Fe2RuCo5Ni2 (Cm)

This crystal was modelled from Fe3Co5Ni2 (Cm; itself made from Co by substitution) by replacing 33.3% of the Fe by Ru in an ordered pattern.

VASP relaxed the cell in PBEsol, with PBE PAW potentials (Fe, Co, Ni, Ru_pv), a 450 eV cutoff, Gaussian smearing of 0.1 eV. That geometry also served for r2SCAN (VASP). A copy was also relaxed with the machine-learned potential MACE-MPA-0.

Computing times, on virtual CPUs of a shared Intel Xeon server
Method | k-points | One run
PBEsol (VASP) | 13×6×13 | not given
r2SCAN (VASP) | 13×6×13 | not given
MACE-MPA-0 | n/a | under 1 s on 1 CPU
PBEsol+DMFT (w2dynamics) | 14×6×14 | 70 min on 16 CPUs
One run is the wall time to compute the 10-atom cell from scratch, at fixed geometry with those k-points, plus any analysis of its bands, orbitals and charges, which differs between methods. DMFT's k-points and times are for primitive cells, which can have fewer atoms, and one run covers its bands and all the iterations of its loop.

The density of states is a broadened average over interpolated bands, and can be 20% or more from the value at the Fermi level itself. The spins were started parallel, and another order may lie lower.

The crystal is monoclinic, Cm (No. 8), with a = 15.207 Å, b = 2.496 Å, c = 5.885 Å, β = 105.0°. Its sites are Ru 2a (0.2853, 0, 0.184); Fe 2a (0.8851, 0, 0.975), 2a (0.4848, 0, 0.784); Co 2a (0.1163, 0, 0.021), 2a (0.6794, 0, 0.385), 2a (0.3151, 0, 0.614), 2a (0.9189, 0, 0.421), 2a (0.5171, 0, 0.222); Ni 2a (0.7148, 0, 0.810), 2a (0.0832, 0, 0.584).

Formation energy (eV/atom): PBEsol gives 0.071, MACE-MPA-0 gives 0.064
Spin moment per atom (μB): PBEsol gives 1.29, r2SCAN gives 1.58
Volume per atom (Å³): PBEsol gives 10.79, MACE-MPA-0 gives 11.48
Bulk modulus (GPa): MACE-MPA-0 gives 181
Density of states within 0.4 eV of E_F (states/eV per atom): PBEsol gives 1.28, r2SCAN gives 0.88

It has no band gap in PBEsol, and the states at the Fermi level are mainly Co d and Fe d. Dynamical mean-field theory (PBEsol+DMFT in w2dynamics; U = 7.3 eV and J = 0.88 eV on Co d; U = 6.6 eV and J = 0.82 eV on Fe d; U = 8.5 eV and J = 0.93 eV on Ni d; U = 4.7 eV and J = 0.62 eV on Ru d) describes the paramagnet at 600 K. Such results depend on U and J. The paramagnet is a metal whose quasiparticles are damped, so its mass enhancement is rough. It has a mass enhancement of 2.1 and unscreened d moments of up to 1.5 μB.

At 0 K, MACE-MPA-0 finds no imaginary vibration at the zone centre. In PBEsol it is unstable against its elements.